Relaxed structures: YScInN3

Films of YScInN3 with (100) faces were cut to different thicknesses. Each has the bulk's composition, and bare surfaces. Indices refer to the conventional cell of the ordered crystal (C2/m). The in-plane lattice was held at the bulk's, and all atoms relaxed.

YScInN3 (C2/m), relaxed in PBEsol (Quantum ESPRESSO):
{"group": "C2/m", "cell": {"a": 10.357, "b": 4.685, "c": 6.641, "beta": 108.6}, "sites": [["In", "2a", 0, 0, 0], ["In", "2c", 0, 0, 0.5], ["N", "2b", 0, 0.5, 0], ["N", "2d", 0, 0.5, 0.5], ["N", "4i", 0.1689, 0, 0.843], ["N", "4i", 0.1758, 0, 0.3265], ["Sc", "4i", 0.1688, 0.5, 0.837], ["Y", "4i", 0.1648, 0.5, 0.3294]]}

The (100) surface of YScInN3 (C2/m), 4.9 Å film, relaxed in PBEsol (Quantum ESPRESSO):
12
Lattice="6.6408 0 0 0 4.6852 0 0 0 16.4519" pbc="T T F"
Y 3.313 0 6.529
N 6.632 2.343 6.647
N 3.311 2.343 6.659
Sc 6.633 0 6.869
N 1.652 0 8.226
N 4.972 0 8.226
In 1.652 2.343 8.226
In 4.972 2.343 8.226
Sc 3.311 0 9.583
N 3.312 2.343 9.805
N 6.633 2.343 9.793
Y 6.631 0 9.923

The (100) surface of YScInN3 (C2/m), 9.8 Å film, relaxed in PBEsol (Quantum ESPRESSO):
24
Lattice="6.6408 0 0 0 4.6852 0 0 0 21.36" pbc="T T F"
Y 3.241 0 6.609
N 3.217 2.343 6.6
N 6.56 2.343 6.676
Sc 6.565 0 6.849
In 4.855 2.343 8.036
N 1.571 0 8.107
N 4.922 0 8.129
In 1.603 2.343 8.106
Y 0.008 0 9.921
Sc 3.281 0 9.942
N 3.234 2.343 9.911
N 0.102 2.343 10.068
N 4.853 0 11.292
N 1.721 0 11.449
Sc 1.673 2.343 11.418
Y 4.947 2.343 11.439
N 0.033 2.343 13.231
In 0.1 0 13.324
In 3.352 0 13.255
N 3.383 2.343 13.253
Sc 5.031 2.343 14.511
N 5.036 0 14.684
N 1.737 0 14.76
Y 1.714 2.343 14.751

The (100) surface of YScInN3 (C2/m), 14.7 Å film, relaxed in PBEsol (Quantum ESPRESSO):
36
Lattice="6.6408 0 0 0 4.6852 0 0 0 26.2681" pbc="T T F"
Y 3.249 0 6.604
N 3.228 2.343 6.613
N 6.556 2.343 6.662
Sc 6.568 0 6.841
N 1.579 0 8.109
In 1.6 2.343 8.11
In 4.868 2.343 8.063
N 4.922 0 8.151
Y 0.008 0 9.891
Sc 3.295 0 9.918
N 3.236 2.343 9.899
N 0.093 2.343 10.011
N 4.879 0 11.367
N 1.704 0 11.467
Sc 1.665 2.343 11.455
Y 4.947 2.343 11.498
In 3.303 0 13.134
In 6.624 0 13.134
N 3.303 2.343 13.134
N 6.624 2.343 13.134
N 4.903 0 14.801
Y 1.659 2.343 14.77
Sc 4.941 2.343 14.813
N 1.728 0 14.901
Sc 3.312 0 16.35
N 6.513 2.343 16.257
Y 6.599 0 16.377
N 3.37 2.343 16.369
N 1.684 0 18.117
N 5.027 0 18.159
In 1.738 2.343 18.205
In 5.006 2.343 18.158
Sc 0.038 0 19.427
N 0.05 2.343 19.606
Y 3.357 0 19.665
N 3.378 2.343 19.655
